Relaxed structures: PbCd5S3Te3

One point defect at a time was put into PbCd5S3Te3: Te vacancy (next to 2 Cd and 2 Pb); S-on-Te antisite (next to 4 Cd). The perfect cell has 36 atoms. Its lattice was held, and the atoms relaxed.

PbCd5S3Te3 (Cm), relaxed in HSE06 (our DFT code):
{"group": "Cm", "cell": {"a": 15.243, "b": 4.405, "c": 12.721, "beta": 119.39}, "sites": [["Cd", "2a", 0.0094, 0, 0.5068], ["Cd", "2a", 0.1587, 0.5, 0.3656], ["Cd", "2a", 0.1705, 0.5, 0.8177], ["Cd", "2a", 0.296, 0, 0.1461], ["Cd", "2a", 0.3527, 0, 0.6527], ["Pb", "2a", 0.0343, 0, 0.0254], ["S", "2a", 0.0033, 0.5, 0.6129], ["S", "2a", 0.1665, 0, 0.4763], ["S", "2a", 0.1739, 0, 0.9208], ["Te", "2a", 0.3109, 0.5, 0.2948], ["Te", "2a", 0.3451, 0.5, 0.7863], ["Te", "2a", 0.4787, 0, 0.1447]]}

PbCd5S3Te3 (Cm), relaxed in LDA (CP2K):
{"group": "Cm", "cell": {"a": 14.944, "b": 4.329, "c": 12.512, "beta": 120.07}, "sites": [["Cd", "2a", 0.0106, 0, 0.5053], ["Cd", "2a", 0.1577, 0.5, 0.3645], ["Cd", "2a", 0.1738, 0.5, 0.8168], ["Cd", "2a", 0.2885, 0, 0.1423], ["Cd", "2a", 0.3576, 0, 0.6572], ["Pb", "2a", 0.0396, 0, 0.0346], ["S", "2a", 0.0038, 0.5, 0.6102], ["S", "2a", 0.1654, 0, 0.9138], ["S", "2a", 0.169, 0, 0.4781], ["Te", "2a", 0.3096, 0.5, 0.2935], ["Te", "2a", 0.3506, 0.5, 0.7921], ["Te", "2a", 0.4736, 0, 0.1414]]}

A neutral Te vacancy (next to 2 Cd and 2 Pb) in PbCd5S3Te3 (Cm), 36-atom cell, relaxed in HSE06 (our DFT code):
35
Lattice="7.6178 -6.6071 -0.2321 7.6178 6.6071 -0.2321 -5.9026 0 11.2686" pbc="T T T"
S 11.702 0 0.135
S 4.761 -2.26 0.547
S 4.761 2.26 0.547
Cd 11.621 -2.131 1.554
Cd 11.621 2.131 1.554
Cd 4.121 0 1.762
Te 8.782 -2.244 2.188
Te 1.219 0 2.248
Te 8.782 2.244 2.188
Cd 7.922 -4.512 3.707
Cd 7.944 0 3.718
Cd 7.922 4.512 3.707
S 5.329 -4.463 4.02
S 5.34 0 4.03
S 5.329 4.463 4.02
Cd 12.258 0 5.145
Cd 4.578 -2.246 5.25
Cd 4.578 2.246 5.25
S 9.665 0 5.683
S 2.032 -2.172 5.863
S 2.032 2.172 5.863
Cd 1.378 -4.36 7.076
Cd 1.378 4.36 7.076
Cd 2.139 0 7.496
Te 6.19 -2.111 7.601
Te 6.19 2.111 7.601
Te -1.156 0 7.921
Cd 4.581 0 9.024
Cd -2.073 -2.236 9.398
Cd -2.073 2.236 9.398
Te 2.681 -4.257 9.598
Te 2.681 4.257 9.598
Pb 8.722 0 10.592
Pb 1.461 -1.786 10.857
Pb 1.461 1.786 10.857

A neutral Te vacancy (next to 2 Cd and 2 Pb) in PbCd5S3Te3 (Cm), 36-atom cell, relaxed in PBEsol (our DFT code):
35
Lattice="7.5223 -6.5399 -0.2595 7.5223 6.5399 -0.2595 -5.8737 0 11.1125" pbc="T T T"
S 11.563 0 0.113
S 4.7 -2.231 0.561
S 4.7 2.231 0.561
Cd 11.465 -2.127 1.51
Cd 11.465 2.127 1.51
Cd 3.995 0 1.708
Te 8.666 -2.215 2.114
Te 1.099 0 2.095
Te 8.666 2.215 2.114
Cd 7.798 -4.486 3.574
Cd 7.816 0 3.626
Cd 7.798 4.486 3.574
S 5.252 -4.404 3.977
S 5.242 0 3.952
S 5.252 4.404 3.977
Cd 12.093 0 5.023
Cd 4.511 -2.202 5.176
Cd 4.511 2.202 5.176
S 9.54 0 5.562
S 1.984 -2.121 5.751
S 1.984 2.121 5.751
Cd 1.363 -4.3 6.947
Cd 1.363 4.3 6.947
Cd 2.023 0 7.377
Te 6.117 -2.037 7.506
Te 6.117 2.037 7.506
Te -1.102 0 7.816
Cd 4.41 0 8.917
Cd -2.04 -2.231 9.265
Cd -2.04 2.231 9.265
Te 2.655 -4.194 9.436
Te 2.655 4.194 9.436
Pb 8.441 0 10.19
Pb 1.392 -1.726 10.623
Pb 1.392 1.726 10.623

A neutral Te vacancy (next to 2 Cd and 2 Pb) in PbCd5S3Te3 (Cm), 36-atom cell, relaxed in r2SCAN (our DFT code):
35
Lattice="7.6149 -6.6132 -0.2337 7.6149 6.6132 -0.2337 -5.905 0 11.1961" pbc="T T T"
S 11.689 0 0.13
S 4.759 -2.264 0.557
S 4.759 2.264 0.557
Cd 11.606 -2.136 1.544
Cd 11.606 2.136 1.544
Cd 4.092 0 1.738
Te 8.774 -2.245 2.187
Te 1.183 0 2.204
Te 8.774 2.245 2.187
Cd 7.901 -4.528 3.679
Cd 7.924 0 3.709
Cd 7.901 4.528 3.679
S 5.319 -4.466 4.004
S 5.324 0 4.003
S 5.319 4.466 4.004
Cd 12.25 0 5.113
Cd 4.576 -2.242 5.216
Cd 4.576 2.242 5.216
S 9.671 0 5.651
S 2.033 -2.157 5.82
S 2.033 2.157 5.82
Cd 1.39 -4.353 7.018
Cd 1.39 4.353 7.018
Cd 2.142 0 7.453
Te 6.207 -2.097 7.556
Te 6.207 2.097 7.556
Te -1.12 0 7.862
Cd 4.543 0 8.969
Cd -2.053 -2.241 9.328
Cd -2.053 2.241 9.328
Te 2.702 -4.252 9.532
Te 2.702 4.252 9.532
Pb 8.675 0 10.454
Pb 1.456 -1.775 10.773
Pb 1.456 1.775 10.773

A neutral Te vacancy (next to 2 Cd and 2 Pb) in PbCd5S3Te3 (Cm), 36-atom cell, relaxed in r2SCAN+rVV10 (our DFT code):
35
Lattice="7.5832 -6.5795 -0.243 7.5832 6.5795 -0.243 -5.898 0 11.0695" pbc="T T T"
S 11.651 0 0.134
S 4.749 -2.25 0.571
S 4.749 2.25 0.571
Cd 11.548 -2.139 1.525
Cd 11.548 2.139 1.525
Cd 4.017 0 1.7
Te 8.732 -2.23 2.149
Te 1.106 0 2.093
Te 8.732 2.23 2.149
Cd 7.847 -4.524 3.596
Cd 7.847 4.524 3.596
Cd 7.867 0 3.661
S 5.282 0 3.947
S 5.291 -4.439 3.977
S 5.291 4.439 3.977
Cd 12.19 0 5.051
Cd 4.555 -2.219 5.161
Cd 4.555 2.219 5.161
S 9.632 0 5.579
S 2.019 -2.123 5.731
S 2.019 2.123 5.731
Cd 1.394 -4.312 6.921
Cd 1.394 4.312 6.921
Cd 2.1 0 7.365
Te 6.2 -2.06 7.482
Te 6.2 2.06 7.482
Te -1.083 0 7.776
Cd 4.478 0 8.89
Cd -2.035 -2.238 9.223
Cd -2.035 2.238 9.223
Te 2.707 -4.218 9.418
Te 2.707 4.218 9.418
Pb 8.539 0 10.174
Pb 1.435 -1.749 10.613
Pb 1.435 1.749 10.613

A neutral Te vacancy (next to 2 Cd and 2 Pb) in PbCd5S3Te3 (Cm), 36-atom cell, relaxed in LDA (CP2K):
35
Lattice="7.4669 -6.4932 -0.2783 7.4669 6.4932 -0.2783 -5.8606 0 11.0542" pbc="T T T"
S 11.502 0 0.064
S 4.705 -2.217 0.532
S 4.705 2.217 0.532
Cd 11.387 -2.113 1.457
Cd 11.387 2.113 1.457
Cd 3.974 0 1.664
Te 8.603 -2.196 2.06
Te 1.088 0 2.057
Te 8.603 2.196 2.06
Cd 7.732 -4.454 3.512
Cd 7.732 4.454 3.512
Cd 7.753 0 3.574
S 5.203 -4.371 3.937
S 5.193 0 3.908
S 5.203 4.371 3.937
Cd 11.978 0 4.957
Cd 4.459 -2.186 5.131
Cd 4.459 2.186 5.131
S 9.446 0 5.515
S 1.944 -2.101 5.714
S 1.944 2.101 5.714
Cd 1.318 -4.263 6.919
Cd 1.318 4.263 6.919
Cd 1.952 0 7.343
Te 6.037 -2.005 7.452
Te 6.037 2.005 7.452
Te -1.122 0 7.758
Cd 4.308 0 8.858
Cd -2.054 -2.217 9.199
Cd -2.054 2.217 9.199
Te 2.601 -4.159 9.397
Te 2.601 4.159 9.397
Pb 8.359 0 10.096
Pb 1.367 -1.7 10.554
Pb 1.367 1.7 10.554

A neutral S-on-Te antisite (next to 4 Cd) in PbCd5S3Te3 (Cm), 36-atom cell, relaxed in HSE06 (our DFT code):
36
Lattice="7.6178 -6.6071 -0.2321 7.6178 6.6071 -0.2321 -5.9026 0 11.2686" pbc="T T T"
S 12.113 -0.042 0.401
S 4.495 2.244 0.633
S 4.484 -2.202 0.707
Cd 11.568 -2.202 1.645
Cd 11.618 2.177 1.633
Cd 4 0.025 1.865
Te 8.71 -2.202 2.089
Te 8.774 2.189 2.161
Te 1.156 0.013 2.393
Cd 7.825 -4.392 3.647
Cd 7.825 -0.013 3.647
Cd 7.837 4.405 3.639
S 5.284 4.405 4.122
S 5.285 -4.406 4.152
S 5.285 0.001 4.152
Cd 12.145 -0.017 5.116
Cd 4.527 2.219 5.348
Cd 4.666 -2.202 5.436
S 9.559 -0.039 5.588
S 2.043 -2.202 5.761
S 1.941 2.241 5.82
Cd 8.848 -2.202 6.856
Cd 1.438 -4.387 6.999
Cd 1.438 -0.018 6.999
S 6.319 -2.202 7.571
Te 6.311 2.184 7.64
Te -1.307 0.018 7.873
Cd 5.755 -0.195 9.12
Te 2.972 -4.363 9.344
Te 2.972 -0.041 9.344
Cd -1.863 2.398 9.352
Cd -2.06 -2.202 9.526
Te 2.727 4.405 9.475
Pb 8.989 0.127 10.62
Pb 1.37 -2.202 10.71
Pb 1.371 2.075 10.853

A neutral S-on-Te antisite (next to 4 Cd) in PbCd5S3Te3 (Cm), 36-atom cell, relaxed in PBEsol (our DFT code):
36
Lattice="7.5223 -6.5399 -0.2595 7.5223 6.5399 -0.2595 -5.8737 0 11.1125" pbc="T T T"
S 11.973 -0.045 0.395
S 4.468 -2.18 0.73
S 4.45 2.225 0.654
Cd 11.361 -2.18 1.603
Cd 11.433 2.153 1.579
Cd 3.911 0.027 1.839
Te 8.542 -2.18 1.984
Te 8.623 2.167 2.062
Te 1.1 0.013 2.321
Cd 7.677 -4.348 3.534
Cd 7.677 -0.012 3.534
Cd 7.687 4.36 3.526
S 5.187 -4.364 4.093
S 5.187 0.004 4.093
S 5.185 4.36 4.064
Cd 11.961 -0.016 5.004
Cd 4.439 2.196 5.264
Cd 4.582 -2.18 5.35
S 9.411 -0.038 5.441
S 1.993 -2.18 5.636
S 1.889 2.218 5.701
Cd 8.731 -2.18 6.695
Cd 1.412 -4.341 6.87
Cd 1.412 -0.019 6.87
S 6.238 -2.18 7.427
Te 6.229 2.164 7.51
Te -1.294 0.016 7.77
Cd 5.71 -0.201 8.97
Te 2.949 -4.323 9.185
Te 2.949 -0.037 9.185
Cd -1.812 2.381 9.23
Te 2.691 4.36 9.318
Cd -2.029 -2.18 9.41
Pb 8.789 0.137 10.344
Pb 1.261 -2.18 10.444
Pb 1.267 2.043 10.603

A neutral S-on-Te antisite (next to 4 Cd) in PbCd5S3Te3 (Cm), 36-atom cell, relaxed in r2SCAN (our DFT code):
36
Lattice="7.6149 -6.6132 -0.2337 7.6149 6.6132 -0.2337 -5.905 0 11.1961" pbc="T T T"
S 12.116 -0.044 0.43
S 4.504 -2.204 0.738
S 4.501 2.249 0.664
Cd 11.593 2.178 1.635
Cd 11.53 -2.204 1.656
Cd 3.978 0.026 1.869
Te 8.673 -2.204 2.053
Te 8.744 2.19 2.126
Te 1.129 0.014 2.36
Cd 7.791 -4.396 3.609
Cd 7.791 -0.013 3.609
Cd 7.805 4.409 3.601
S 5.267 -4.411 4.147
S 5.267 0.002 4.147
S 5.269 4.409 4.115
Cd 12.133 -0.017 5.095
Cd 4.519 2.221 5.329
Cd 4.66 -2.204 5.42
S 9.552 -0.041 5.528
S 2.041 -2.204 5.699
S 1.937 2.245 5.762
Cd 8.854 -2.204 6.787
Cd 1.45 -4.392 6.93
Cd 1.45 -0.017 6.93
S 6.337 -2.204 7.522
Te 6.331 2.186 7.598
Te -1.284 0.018 7.832
Cd 5.786 -0.2 9.075
Te 3 -4.37 9.267
Te 3 -0.039 9.267
Cd -1.829 2.405 9.309
Te 2.746 4.409 9.401
Cd -2.037 -2.204 9.484
Pb 8.961 0.132 10.502
Pb 1.35 -2.204 10.583
Pb 1.346 2.072 10.735

A neutral S-on-Te antisite (next to 4 Cd) in PbCd5S3Te3 (Cm), 36-atom cell, relaxed in r2SCAN+rVV10 (our DFT code):
36
Lattice="7.5832 -6.5795 -0.243 7.5832 6.5795 -0.243 -5.898 0 11.0695" pbc="T T T"
S 12.088 -0.049 0.45
S 4.505 2.242 0.693
S 4.518 -2.193 0.762
Cd 11.432 -2.193 1.642
Cd 11.519 2.165 1.611
Cd 3.936 0.028 1.854
Te 8.593 -2.193 1.98
Te 8.682 2.178 2.06
Te 1.099 0.016 2.303
Cd 7.72 -4.374 3.535
Cd 7.72 -0.013 3.535
Cd 7.726 4.386 3.517
S 5.226 -4.389 4.116
S 5.226 0.003 4.116
S 5.224 4.386 4.084
Cd 12.068 -0.016 5.039
Cd 4.485 2.209 5.282
Cd 4.628 -2.193 5.373
S 9.499 -0.042 5.427
S 2.021 -2.193 5.592
S 1.916 2.235 5.67
Cd 8.82 -2.193 6.679
Cd 1.443 -4.365 6.824
Cd 1.443 -0.021 6.824
S 6.324 -2.193 7.429
Te 6.317 2.177 7.514
Te -1.266 0.016 7.757
Cd 5.789 -0.205 8.98
Te 3.012 -4.346 9.139
Te 3.012 -0.041 9.139
Cd -1.794 2.398 9.222
Te 2.741 4.386 9.291
Cd -2.025 -2.193 9.396
Pb 8.892 0.148 10.308
Pb 1.307 -2.193 10.379
Pb 1.309 2.046 10.551

A neutral S-on-Te antisite (next to 4 Cd) in PbCd5S3Te3 (Cm), 36-atom cell, relaxed in LDA (CP2K):
36
Lattice="7.4669 -6.4932 -0.2783 7.4669 6.4932 -0.2783 -5.8606 0 11.0542" pbc="T T T"
S 11.929 -0.047 0.381
S 4.478 -2.164 0.73
S 4.462 2.211 0.66
Cd 11.327 2.137 1.53
Cd 11.257 -2.164 1.564
Cd 3.86 0.028 1.809
Te 8.459 -2.164 1.929
Te 8.532 2.152 1.98
Te 1.066 0.012 2.259
Cd 7.597 -4.324 3.465
Cd 7.597 -0.005 3.465
Cd 7.613 4.329 3.453
S 5.131 4.329 4.029
S 5.126 -4.334 4.054
S 5.126 0.005 4.054
Cd 11.846 -0.016 4.941
Cd 4.379 2.181 5.219
Cd 4.525 -2.164 5.307
S 9.31 -0.032 5.376
S 1.947 -2.164 5.593
S 1.843 2.196 5.654
Cd 8.644 -2.164 6.636
Cd 1.377 -4.307 6.845
Cd 1.377 -0.022 6.845
S 6.166 -2.164 7.372
Te 6.152 2.146 7.444
Te -1.314 0.018 7.723
Cd 5.665 -0.192 8.912
Te 2.906 -4.291 9.154
Te 2.906 -0.038 9.154
Cd -1.802 2.356 9.19
Te 2.668 4.329 9.259
Cd -2.001 -2.164 9.361
Pb 8.701 0.121 10.212
Pb 1.237 -2.164 10.363
Pb 1.234 2.044 10.491
